Relaxed structures: PbS

Films of PbS with (001) faces were cut to different thicknesses. Each has the bulk's composition, and bare surfaces. The in-plane lattice was held at the bulk's, and all atoms relaxed.

The (001) surface of PbS (Fm-3m), 6.0 Å film, relaxed in PBE (Quantum ESPRESSO):
4
Lattice="4.2488 0 0 0 4.2488 0 0 0 16.0016" pbc="T T F"
Pb 2.124 2.124 6.596
S 0 0 6.705
S 2.124 2.124 9.297
Pb 0 0 9.405

The (001) surface of PbS (Fm-3m), 9.0 Å film, relaxed in PBE (Quantum ESPRESSO):
6
Lattice="4.2488 0 0 0 4.2488 0 0 0 19.0032" pbc="T T F"
S 0 0 6.582
Pb 2.124 2.124 6.616
Pb 0 0 9.502
S 2.124 2.124 9.502
S 0 0 12.421
Pb 2.124 2.124 12.387

The (001) surface of PbS (Fm-3m), 12.0 Å film, relaxed in PBE (Quantum ESPRESSO):
8
Lattice="4.2488 0 0 0 4.2488 0 0 0 22.0047" pbc="T T F"
Pb 2.124 2.124 6.541
S 0 0 6.592
S 2.124 2.124 9.291
Pb 0 0 9.355
Pb 2.124 2.124 12.65
S 0 0 12.714
S 2.124 2.124 15.413
Pb 0 0 15.464

The (001) surface of PbS (Fm-3m), 15.0 Å film, relaxed in PBE (Quantum ESPRESSO):
10
Lattice="4.2488 0 0 0 4.2488 0 0 0 25.0063" pbc="T T F"
S 0 0 6.594
Pb 2.124 2.124 6.605
Pb 0 0 9.432
S 2.124 2.124 9.425
S 0 0 12.503
Pb 2.124 2.124 12.503
Pb 0 0 15.574
S 2.124 2.124 15.582
S 0 0 18.412
Pb 2.124 2.124 18.402
